Relaxed structures: LiAg2TaSe4

A uniaxial stress strained LiAg2TaSe4 along [100]. Positive strain is tensile. The atoms and the rest of the lattice relaxed, so that the only stress is the imposed one.

LiAg2TaSe4 (I-4), relaxed in HSE06 (VASP):
{"group": "I-4", "cell": {"a": 6.013, "c": 11.679}, "sites": [["Ag", "2b", 0, 0, 0.5], ["Ag", "2d", 0, 0.5, 0.75], ["Li", "2a", 0, 0, 0], ["Se", "8g", 0.221, 0.2626, 0.13], ["Ta", "2c", 0, 0.5, 0.25]]}

LiAg2TaSe4 (I-4), relaxed in SG4 (VASP):
{"group": "I-4", "cell": {"a": 5.897, "c": 11.567}, "sites": [["Ag", "2b", 0, 0, 0.5], ["Ag", "2d", 0, 0.5, 0.75], ["Li", "2a", 0, 0, 0], ["Se", "8g", 0.2285, 0.2595, 0.1286], ["Ta", "2c", 0, 0.5, 0.25]]}

LiAg2TaSe4 (I-4), -1.5% uniaxial strain along [100], relaxed in HSE06 (VASP):
{"group": "C2", "cell": {"a": 8.463, "b": 11.753, "c": 5.922, "beta": 134.4}, "sites": [["Ag", "2a", 0, 0.4985, 0], ["Ag", "2b", 0, 0.2502, 0.5], ["Li", "2a", 0, 0.0012, 0], ["Se", "4c", 0.2203, 0.87, 0.9592], ["Se", "4c", 0.2369, 0.6301, 0.5149], ["Ta", "2b", 0, 0.7499, 0.5]]}

LiAg2TaSe4 (I-4), -1.5% uniaxial strain along [100], relaxed in PBEsol (VASP):
{"group": "C2", "cell": {"a": 8.299, "b": 11.655, "c": 5.808, "beta": 134.39}, "sites": [["Ag", "2a", 0, 0.4987, 0], ["Ag", "2b", 0, 0.2501, 0.5], ["Li", "2a", 0, 0.0013, 0], ["Se", "4c", 0.228, 0.8713, 0.9698], ["Se", "4c", 0.2397, 0.6287, 0.51], ["Ta", "2b", 0, 0.75, 0.5]]}

LiAg2TaSe4 (I-4), -1.5% uniaxial strain along [100], relaxed in r2SCAN (VASP):
{"group": "C2", "cell": {"a": 8.433, "b": 11.684, "c": 5.899, "beta": 134.38}, "sites": [["Ag", "2a", 0, 0.5017, 0], ["Ag", "2b", 0, 0.7497, 0.5], ["Li", "2a", 0, 0.9986, 0], ["Se", "4c", 0.2228, 0.1292, 0.4825], ["Se", "4c", 0.2382, 0.3708, 0.9629], ["Ta", "2b", 0, 0.2501, 0.5]]}

LiAg2TaSe4 (I-4), -1.5% uniaxial strain along [100], relaxed in SG4 (VASP):
{"group": "C2", "cell": {"a": 8.301, "b": 11.645, "c": 5.809, "beta": 134.38}, "sites": [["Ag", "2a", 0, 0.4985, 0], ["Ag", "2b", 0, 0.2502, 0.5], ["Li", "2a", 0, 0.0014, 0], ["Se", "4c", 0.2276, 0.8714, 0.9695], ["Se", "4c", 0.2398, 0.6286, 0.5103], ["Ta", "2b", 0, 0.7499, 0.5]]}

LiAg2TaSe4 (I-4), -3% uniaxial strain along [100], relaxed in HSE06 (VASP):
{"group": "C2", "cell": {"a": 8.425, "b": 11.826, "c": 5.832, "beta": 133.78}, "sites": [["Ag", "2a", 0, 0.5031, 0], ["Ag", "2b", 0, 0.7498, 0.5], ["Li", "2a", 0, 0.9973, 0], ["Se", "4c", 0.2196, 0.13, 0.4791], ["Se", "4c", 0.2361, 0.3698, 0.9592], ["Ta", "2b", 0, 0.2501, 0.5]]}

LiAg2TaSe4 (I-4), -3% uniaxial strain along [100], relaxed in PBEsol (VASP):
{"group": "C2", "cell": {"a": 8.262, "b": 11.734, "c": 5.719, "beta": 133.78}, "sites": [["Ag", "2a", 0, 0.4975, 0], ["Ag", "2b", 0, 0.2502, 0.5], ["Li", "2a", 0, 0.0023, 0], ["Se", "4c", 0.2274, 0.8713, 0.9704], ["Se", "4c", 0.2392, 0.6287, 0.5087], ["Ta", "2b", 0, 0.7499, 0.5]]}

LiAg2TaSe4 (I-4), -3% uniaxial strain along [100], relaxed in r2SCAN (VASP):
{"group": "C2", "cell": {"a": 8.394, "b": 11.764, "c": 5.809, "beta": 133.78}, "sites": [["Ag", "2a", 0, 0.5035, 0], ["Ag", "2b", 0, 0.7495, 0.5], ["Li", "2a", 0, 0.997, 0], ["Se", "4c", 0.2219, 0.1292, 0.48], ["Se", "4c", 0.2374, 0.3707, 0.9632], ["Ta", "2b", 0, 0.2502, 0.5]]}

LiAg2TaSe4 (I-4), -3% uniaxial strain along [100], relaxed in SG4 (VASP):
{"group": "C2", "cell": {"a": 8.267, "b": 11.723, "c": 5.72, "beta": 133.79}, "sites": [["Ag", "2a", 0, 0.4968, 0], ["Ag", "2b", 0, 0.2502, 0.5], ["Li", "2a", 0, 0.0029, 0], ["Se", "4c", 0.2267, 0.8714, 0.9703], ["Se", "4c", 0.2388, 0.6287, 0.5083], ["Ta", "2b", 0, 0.7499, 0.5]]}

LiAg2TaSe4 (I-4), -4.5% uniaxial strain along [100], relaxed in HSE06 (VASP):
{"group": "C2", "cell": {"a": 8.384, "b": 11.905, "c": 5.741, "beta": 133.14}, "sites": [["Ag", "2a", 0, 0.5039, 0], ["Ag", "2b", 0, 0.7498, 0.5], ["Li", "2a", 0, 0.9969, 0], ["Se", "4c", 0.2194, 0.13, 0.4777], ["Se", "4c", 0.2357, 0.3697, 0.9595], ["Ta", "2b", 0, 0.2501, 0.5]]}

LiAg2TaSe4 (I-4), -4.5% uniaxial strain along [100], relaxed in PBEsol (VASP):
{"group": "C2", "cell": {"a": 8.228, "b": 11.812, "c": 5.631, "beta": 133.18}, "sites": [["Ag", "2a", 0, 0.5036, 0], ["Ag", "2b", 0, 0.7498, 0.5], ["Li", "2a", 0, 0.9967, 0], ["Se", "4c", 0.2269, 0.1286, 0.4826], ["Se", "4c", 0.2386, 0.3712, 0.9697], ["Ta", "2b", 0, 0.2501, 0.5]]}

LiAg2TaSe4 (I-4), -4.5% uniaxial strain along [100], relaxed in r2SCAN (VASP):
{"group": "C2", "cell": {"a": 8.35, "b": 11.849, "c": 5.719, "beta": 133.14}, "sites": [["Ag", "2a", 0, 0.5038, 0], ["Ag", "2b", 0, 0.7493, 0.5], ["Li", "2a", 0, 0.9974, 0], ["Se", "4c", 0.2219, 0.1291, 0.4794], ["Se", "4c", 0.2375, 0.3705, 0.9636], ["Ta", "2b", 0, 0.2503, 0.5]]}

LiAg2TaSe4 (I-4), -4.5% uniaxial strain along [100], relaxed in SG4 (VASP):
{"group": "C2", "cell": {"a": 8.228, "b": 11.802, "c": 5.632, "beta": 133.16}, "sites": [["Ag", "2a", 0, 0.5042, 0], ["Ag", "2b", 0, 0.7498, 0.5], ["Li", "2a", 0, 0.9964, 0], ["Se", "4c", 0.2262, 0.1285, 0.4815], ["Se", "4c", 0.2384, 0.3712, 0.9695], ["Ta", "2b", 0, 0.2501, 0.5]]}

LiAg2TaSe4 (I-4), -4.5% uniaxial strain along [100], other dimensions held, relaxed in HSE06 (VASP):
{"group": "C2", "cell": {"a": 8.313, "b": 11.679, "c": 5.741, "beta": 133.68}, "sites": [["Ag", "2a", 0, 0.4966, 0], ["Ag", "2b", 0, 0.2505, 0.5], ["Li", "2a", 0, 0.0028, 0], ["Se", "4c", 0.2191, 0.8716, 0.9636], ["Se", "4c", 0.2397, 0.6285, 0.5169], ["Ta", "2b", 0, 0.7499, 0.5]]}

LiAg2TaSe4 (I-4), -4.5% uniaxial strain along [100], other dimensions held, relaxed in PBEsol (VASP):
{"group": "C2", "cell": {"a": 8.153, "b": 11.578, "c": 5.631, "beta": 133.68}, "sites": [["Ag", "2a", 0, 0.4966, 0], ["Ag", "2b", 0, 0.2502, 0.5], ["Li", "2a", 0, 0.003, 0], ["Se", "4c", 0.2257, 0.8732, 0.9736], ["Se", "4c", 0.2427, 0.6269, 0.5131], ["Ta", "2b", 0, 0.7499, 0.5]]}

LiAg2TaSe4 (I-4), -4.5% uniaxial strain along [100], other dimensions held, relaxed in r2SCAN (VASP):
{"group": "C2", "cell": {"a": 8.281, "b": 11.616, "c": 5.719, "beta": 133.68}, "sites": [["Ag", "2a", 0, 0.4961, 0], ["Ag", "2b", 0, 0.2507, 0.5], ["Li", "2a", 0, 0.0031, 0], ["Se", "4c", 0.2211, 0.8725, 0.967], ["Se", "4c", 0.241, 0.6277, 0.5155], ["Ta", "2b", 0, 0.7497, 0.5]]}

LiAg2TaSe4 (I-4), -4.5% uniaxial strain along [100], other dimensions held, relaxed in SG4 (VASP):
{"group": "C2", "cell": {"a": 8.154, "b": 11.567, "c": 5.632, "beta": 133.68}, "sites": [["Ag", "2a", 0, 0.4951, 0], ["Ag", "2b", 0, 0.2502, 0.5], ["Li", "2a", 0, 0.0043, 0], ["Se", "4c", 0.2244, 0.8734, 0.9737], ["Se", "4c", 0.2418, 0.6268, 0.5116], ["Ta", "2b", 0, 0.7501, 0.5]]}
